Relaxed structures: C2HgN2S2

In C2HgN2S2, every S atom was replaced by O, Se or Te. Each began in the structure of C2HgN2S2, and the atoms and the lattice relaxed within its symmetry.

C2HgN2S2 (C2/m), relaxed in HSE06+D3 (VASP):
{"group": "C2/m", "cell": {"a": 10.899, "b": 4.064, "c": 6.566, "beta": 94.93}, "sites": [["C", "4i", 0.2364, 0.5, 0.7808], ["Hg", "2a", 0, 0, 0], ["N", "4i", 0.1396, 0.5, 0.8439], ["S", "4i", 0.1294, 0, 0.3169]]}

C2HgN2S2 (C2/m), relaxed in rev-vdW-DF2 (VASP):
{"group": "C2/m", "cell": {"a": 10.825, "b": 3.969, "c": 6.375, "beta": 93.78}, "sites": [["C", "4i", 0.2362, 0.5, 0.7757], ["Hg", "2a", 0, 0, 0], ["N", "4i", 0.1384, 0.5, 0.8475], ["S", "4i", 0.1293, 0, 0.3322]]}

C2HgN2S2 (C2/m), relaxed in r2SCAN+D3(BJ) (VASP):
{"group": "C2/m", "cell": {"a": 10.761, "b": 3.963, "c": 6.345, "beta": 93.94}, "sites": [["C", "4i", 0.2355, 0.5, 0.7765], ["Hg", "2a", 0, 0, 0], ["N", "4i", 0.1376, 0.5, 0.8477], ["S", "4i", 0.13, 0, 0.3305]]}

C2HgN2S2 (C2/m), relaxed in r2SCAN+D4 (VASP):
{"group": "C2/m", "cell": {"a": 10.755, "b": 3.979, "c": 6.379, "beta": 93.99}, "sites": [["C", "4i", 0.2351, 0.5, 0.7776], ["Hg", "2a", 0, 0, 0], ["N", "4i", 0.1371, 0.5, 0.8484], ["S", "4i", 0.1303, 0, 0.3288]]}

C2HgN2S2 (C2/m), relaxed in LDA (SIESTA):
{"group": "C2/m", "cell": {"a": 10.393, "b": 3.701, "c": 6.199, "beta": 90.55}, "sites": [["C", "4i", 0.2322, 0.5, 0.7733], ["Hg", "2a", 0, 0, 0], ["N", "4i", 0.1293, 0.5, 0.8622], ["S", "4i", 0.1286, 0, 0.3495]]}

C2HgN2O2 (C2/m), unstable to distortion according to a learned potential, relaxed in HSE06+D3 (VASP):
{"group": "C2/m", "cell": {"a": 10.558, "b": 3.578, "c": 5.79, "beta": 97.59}, "sites": [["C", "4i", 0.2292, 0.5, 0.2453], ["Hg", "2a", 0, 0, 0], ["N", "4i", 0.1242, 0.5, 0.1353], ["O", "4i", 0.1664, 0, 0.6507]]}

C2HgN2O2 (C2/m), unstable to distortion according to a learned potential, relaxed in rev-vdW-DF2 (VASP):
{"group": "C2/m", "cell": {"a": 10.452, "b": 3.597, "c": 5.658, "beta": 97.88}, "sites": [["C", "4i", 0.2342, 0.5, 0.2498], ["Hg", "2a", 0, 0, 0], ["N", "4i", 0.1291, 0.5, 0.1281], ["O", "4i", 0.1607, 0, 0.6351]]}

C2HgN2O2 (C2/m), unstable to distortion according to a learned potential, relaxed in r2SCAN+D3(BJ) (VASP):
{"group": "C2/m", "cell": {"a": 10.398, "b": 3.582, "c": 5.559, "beta": 97.52}, "sites": [["C", "4i", 0.2343, 0.5, 0.25], ["Hg", "2a", 0, 0, 0], ["N", "4i", 0.1293, 0.5, 0.1284], ["O", "4i", 0.1608, 0, 0.6347]]}

C2HgN2O2 (C2/m), unstable to distortion according to a learned potential, relaxed in r2SCAN+D4 (VASP):
{"group": "C2/m", "cell": {"a": 10.385, "b": 3.584, "c": 5.571, "beta": 97.28}, "sites": [["C", "4i", 0.2339, 0.5, 0.2495], ["Hg", "2a", 0, 0, 0], ["N", "4i", 0.1288, 0.5, 0.1291], ["O", "4i", 0.161, 0, 0.6364]]}

C2HgN2Se2 (C2/m), relaxed in HSE06+D3 (VASP):
{"group": "C2/m", "cell": {"a": 11.278, "b": 4.189, "c": 6.89, "beta": 96.52}, "sites": [["C", "4i", 0.2312, 0.5, 0.7848], ["Hg", "2a", 0, 0, 0], ["N", "4i", 0.1395, 0.5, 0.8467], ["Se", "4i", 0.1292, 0, 0.3213]]}

C2HgN2Se2 (C2/m), relaxed in rev-vdW-DF2 (VASP):
{"group": "C2/m", "cell": {"a": 11.177, "b": 4.104, "c": 6.672, "beta": 95.28}, "sites": [["C", "4i", 0.2305, 0.5, 0.7807], ["Hg", "2a", 0, 0, 0], ["N", "4i", 0.1377, 0.5, 0.8509], ["Se", "4i", 0.1286, 0, 0.3365]]}

C2HgN2Se2 (C2/m), relaxed in r2SCAN+D3(BJ) (VASP):
{"group": "C2/m", "cell": {"a": 11.093, "b": 4.088, "c": 6.619, "beta": 94.83}, "sites": [["C", "4i", 0.2311, 0.5, 0.7817], ["Hg", "2a", 0, 0, 0], ["N", "4i", 0.1376, 0.5, 0.8519], ["Se", "4i", 0.1277, 0, 0.3349]]}

C2HgN2Se2 (C2/m), relaxed in r2SCAN+D4 (VASP):
{"group": "C2/m", "cell": {"a": 11.069, "b": 4.102, "c": 6.648, "beta": 94.64}, "sites": [["C", "4i", 0.2304, 0.5, 0.7832], ["Hg", "2a", 0, 0, 0], ["N", "4i", 0.1367, 0.5, 0.8533], ["Se", "4i", 0.128, 0, 0.3333]]}

C2HgN2Te2 (C2/m), unstable to distortion according to a learned potential, relaxed in rev-vdW-DF2 (VASP):
{"group": "C2/m", "cell": {"a": 11.634, "b": 4.365, "c": 7.031, "beta": 95.88}, "sites": [["C", "4i", 0.2214, 0.5, 0.7901], ["Hg", "2a", 0, 0, 0], ["N", "4i", 0.1343, 0.5, 0.8614], ["Te", "4i", 0.1303, 0, 0.342]]}

C2HgN2Te2 (C2/m), unstable to distortion according to a learned potential, relaxed in r2SCAN+D3(BJ) (VASP):
{"group": "C2/m", "cell": {"a": 11.57, "b": 4.364, "c": 6.99, "beta": 95.3}, "sites": [["C", "4i", 0.2226, 0.5, 0.7915], ["Hg", "2a", 0, 0, 0], ["N", "4i", 0.1349, 0.5, 0.8624], ["Te", "4i", 0.1286, 0, 0.3393]]}

C2HgN2Te2 (C2/m), unstable to distortion according to a learned potential, relaxed in r2SCAN+D4 (VASP):
{"group": "C2/m", "cell": {"a": 11.559, "b": 4.381, "c": 7.031, "beta": 95.23}, "sites": [["C", "4i", 0.2219, 0.5, 0.7927], ["Hg", "2a", 0, 0, 0], ["N", "4i", 0.1341, 0.5, 0.8631], ["Te", "4i", 0.129, 0, 0.3372]]}

C2HgN2Te2 (C2/m), unstable to distortion according to a learned potential, relaxed in LDA (SIESTA):
{"group": "C2/m", "cell": {"a": 11.169, "b": 4.093, "c": 6.753, "beta": 92.54}, "sites": [["C", "4i", 0.2184, 0.5, 0.7921], ["Hg", "2a", 0, 0, 0], ["N", "4i", 0.1258, 0.5, 0.8752], ["Te", "4i", 0.1266, 0, 0.3518]]}

C2HgN2Se2 (C2/m), held on the lattice of C2HgN2S2, relaxed in HSE06+D3 (VASP):
{"group": "C2/m", "cell": {"a": 10.898, "b": 4.065, "c": 6.565, "beta": 94.98}, "sites": [["C", "4i", 0.2306, 0.5, 0.7776], ["Hg", "2a", 0, 0, 0], ["N", "4i", 0.137, 0.5, 0.8505], ["Se", "4i", 0.1259, 0, 0.3392]]}

C2HgN2Se2 (C2/m), held on the lattice of C2HgN2S2, relaxed in rev-vdW-DF2 (VASP):
{"group": "C2/m", "cell": {"a": 10.825, "b": 3.969, "c": 6.375, "beta": 93.79}, "sites": [["C", "4i", 0.2313, 0.5, 0.7754], ["Hg", "2a", 0, 0, 0], ["N", "4i", 0.1371, 0.5, 0.8576], ["Se", "4i", 0.1248, 0, 0.3544]]}

C2HgN2Se2 (C2/m), held on the lattice of C2HgN2S2, relaxed in r2SCAN+D3(BJ) (VASP):
{"group": "C2/m", "cell": {"a": 10.76, "b": 3.963, "c": 6.345, "beta": 93.94}, "sites": [["C", "4i", 0.2313, 0.5, 0.7755], ["Hg", "2a", 0, 0, 0], ["N", "4i", 0.1366, 0.5, 0.8563], ["Se", "4i", 0.1251, 0, 0.3522]]}

C2HgN2Se2 (C2/m), held on the lattice of C2HgN2S2, relaxed in r2SCAN+D4 (VASP):
{"group": "C2/m", "cell": {"a": 10.756, "b": 3.979, "c": 6.379, "beta": 94.02}, "sites": [["C", "4i", 0.2308, 0.5, 0.7763], ["Hg", "2a", 0, 0, 0], ["N", "4i", 0.1362, 0.5, 0.8567], ["Se", "4i", 0.1255, 0, 0.3506]]}
